Monoclinic K2V9O19 from first principles

The starting structure is that of Na2Ti9O19 (C2/m), with Ti replaced by V, and Na replaced by K.

Method
VASP relaxed the atoms and the lattice in PBE+U, with PBE PAW potentials (O, K_sv, V_pv), a 520 eV cutoff, Gaussian smearing of 0.05 eV, U = 3.25 eV on V d and 6×6×2 k-points along the computed cell's own vectors. r2SCAN was run once at that geometry, with no U, from the same starting spins. The spins are collinear and spin–orbit coupling is left out, so no moment has an orbital part. An atom's moment is the part within a sphere round it, so the atoms' moments needn't add up to the cell's. In a test, such moments on V to Ni lay typically 0.2 to 0.4 μB from measured ordered moments. In a test, a search of spin orders like the one below ended with antiparallel spins for three in four known antiferromagnets, and with parallel ones for seven in eight ferromagnets.

Computing times, on virtual CPUs of a shared Intel Xeon server
Method | k-points | Work | Runs | Total CPU time
PBE+U (VASP) | 6×6×2 | 1 cell of 30 atoms, relaxed | 6 | 20 h
r2SCAN (VASP) | 6×6×2 | 1 cell of 30 atoms, fixed geometry | 1 | 6.8 h
A total includes any relaxation, mostly from another method's geometry, and further runs for band edges, spin states, other properties or references, whose cells and meshes can differ.

In a metal, r2SCAN tends to overstate moments. The PBE+U formation energy is against the pure elements, each relaxed by the same method but with no U on V. It includes the fitted corrections of Wang et al. (2021) that the Materials Project uses: −0.687 eV for each O and −1.700 eV for each V. In a test on known compounds, such values lay typically 0.05 eV per atom from measured enthalpies, and over 0.18 in one case of ten. It doesn't show whether the crystal is stable against other compounds.

Structure
The crystal is monoclinic, C2/m (No. 12), with a = 12.663 Å, b = 3.838 Å, c = 15.506 Å, β = 104.1°. These and the sites are of the conventional cell, and the computed one has 30 atoms.

Element | Site | Position | Spin moment in PBE+U (μB) | Spin moment in r2SCAN (μB)
O | 4i | 0.2413, 0, 0.2697 | −0.02 | −0.02
O | 4i | 0.1367, 0, 0.0051 | −0.12 | −0.16
O | 4i | 0.0774, 0, 0.7466 | −0.04 | −0.08
O | 4i | 0.3534, 0, 0.1193 | −0.06 | −0.07
O | 4i | 0.0766, 0, 0.3996 | −0.09 | −0.12
O | 4i | 0.6269, 0, 0.2932 | −0.07 | −0.05
O | 4i | 0.1481, 0, 0.5945 | −0.09 | −0.11
O | 4i | 0.7309, 0, 0.1474 | −0.02 | −0.02
O | 2d | 0, 1/2, 1/2 | −0.15 | −0.15
O | 4i | 0.0474, 0, 0.1541 | −0.06 | −0.09
K | 4i | 0.3231, 0, 0.5308 | 0.00 | 0.00
V | 4i | 0.1912, 0, 0.1156 | 1.11 | 1.07
V | 4i | 0.0843, 0, 0.2857 | 1.02 | 1.01
V | 4i | 0.1087, 0, 0.8712 | 1.11 | 1.22
V | 4i | 0.2168, 0, 0.7082 | 1.08 | 1.06
V | 2c | 0, 0, 1/2 | 1.38 | 1.43

Results
Net spin moment of the 30-atom cell: PBE+U gives 9.00 μB, r2SCAN gives 9.00 μB
Formation energy: PBE+U gives −2.356 eV/atom
Volume: PBE+U gives 12.18 Å³ per atom

In PBE+U the state given has parallel spins, and no gap or one of under 0.1 eV. Its spins started with sizes of 3 μB on V. The crystal was first relaxed from a start with parallel spins, and two other patterns of signs were then tried at that geometry. The first state is the one given. The nearest other had antiparallel spins that don't cancel, with a net moment of 1.00 μB for this cell, and lay 21 meV per atom of V above it. An order that wasn't tried may lie lower. The relaxation kept the symmetry of the atoms and their starting spins. Any distortions of under 0.02 Å were then averaged out.